Tetragonal MgZnCd2O4 from first principles

MgZnCd2O4 was derived from NiO (Fm-3m) by replacing Ni by Cd, then replacing 50% of the Cd by Zn in an ordered pattern, then making a 1 + 1 superlattice of Zn and Mg (110) planes ({100} on the underlying cubic axes).

PBEsol: plane-wave DFT (VASP), gave the structure
SevenNet-0: machine-learned potential, relaxed for itself
LAK: meta-GGA DFT (VASP), at the PBEsol geometry

Computing times, on virtual CPUs of a shared server
Method | k-points | Work | Runs | Total CPU time
PBEsol (VASP) | 7×7×3 to 11×11×8 | 4 cells of 4 to 16 atoms, relaxed | 24 | 78 min
SevenNet-0 | n/a | 4 cells of 4 to 16 atoms, relaxed, some with elastic constants | 74 | 0.8 min
This crystal was computed as one of a series. A total includes any relaxation, mostly from another method's geometry, and further runs for band edges, spin states, other properties or references, whose cells and meshes can differ.

A machine-learned potential finds that this structure, once disturbed, distorts and gains at least 132 meV per atom. The density of states is a broadened average over interpolated bands, and can be 20% or more from the value at the Fermi level itself. A review of the runs doubts the density of states, as the average over energy may be centred away from the program's own Fermi level.

{"space_group": "P4/mmm (No. 123)", "abc_angstrom": [4.529, 4.529, 4.525], "angles": [90, 90, 90], "sites": [["O", "1b", 0, 0, 0.5], ["O", "1d", 0.5, 0.5, 0.5], ["O", "2f", 0, 0.5, 0], ["Mg", "1a", 0, 0, 0], ["Zn", "1c", 0.5, 0.5, 0], ["Cd", "2e", 0, 0.5, 0.5]]}

Property | Method and value
Band gap (eV) | PBEsol gives 0.00, LAK gives 0.63
Formation energy (eV/atom) | PBEsol gives −1.470, SevenNet-0 gives −1.433
Volume per atom (Å³) | PBEsol gives 11.60, SevenNet-0 gives 12.06
Bulk modulus (GPa) | SevenNet-0 gives 152
Density of states within 0.4 eV of E_F (states/eV per atom) | PBEsol gives 0.03

It has no band gap in PBEsol.

At 0 K, SevenNet-0 finds it unstable, with imaginary vibration at the zone centre (down to 59i cm⁻¹).